Orthorhombic CsKTlTaSe4 from first principles

CsKTlTaSe4 was modelled from Rb2TlTaSe4 (I-42m) by replacing Rb by K, then replacing 50% of the K by Cs in an ordered pattern.

We optimised the atoms and lattice with plane-wave HSE06 in our DFT code, keeping the symmetry. For comparison we relaxed it with r2SCAN (our DFT code) and the machine-learned potential MACE-MPA-0+D3(BJ).

Computing times, on virtual CPUs of a shared AMD EPYC server
Method | k-points | One run
HSE06 (our DFT code) | 5×5×5 | 62 s on 6 CPUs
r2SCAN (our DFT code) | 5×5×5 | 96 s on 1 CPU
TPSS (VASP) | 5×5×5 | not given
mTASK (VASP) | 5×5×5 | not given
B3PW91 (VASP) | 3×3×3 | not given
MACE-MPA-0+D3(BJ) | n/a | under 1 s on 1 CPU
One run is the wall time to compute the 8-atom cell from scratch, at fixed geometry with those k-points, plus any analysis of its bands, orbitals and charges, which differs between methods. Semilocal runs correct the energies, forces and stresses of B3PW91 (VASP) for a coarse k-mesh, and a single run's time leaves them out.

Spin-orbit coupling is left out of the properties listed below, though the crystal holds Tl.

The crystal is orthorhombic (I222). Its primitive cell in JSON:
{"lattice_angstrom": [[4.0735, -4.4022, 4.01], [-4.0735, 4.4022, 4.01], [-4.0735, -4.4022, -4.01]], "species": ["Se", "Se", "Se", "Se", "Cs", "K", "Ta", "Tl"], "fractional": [[0.4732, 0.152, 0.985], [0.833, 0.848, 0.3212], [0.167, 0.4882, 0.015], [0.5268, 0.5118, 0.6788], [0.0, 0.5, 0.5], [0.5, 0.0, 0.5], [0.5, 0.5, 0.0], [0.0, 0.0, 0.0]]}

Band gap (eV): HSE06 gives 3.11, r2SCAN gives 2.59
Formation energy (eV/atom): HSE06 gives −1.069, r2SCAN gives −1.136, MACE-MPA-0+D3(BJ) gives −0.951
Volume per atom (Å³): HSE06 gives 35.95, r2SCAN gives 35.17, MACE-MPA-0+D3(BJ) gives 32.99
Harmonic-mean electron mass (m_e): r2SCAN gives 1.008

mTASK in the program VASP disagrees on the harmonic-mean electron mass, giving 1.712 m_e.

At 0 K, HSE06 finds no imaginary vibration at the zone centre, though PBEsol in our DFT code finds almost no stiffness against one strain.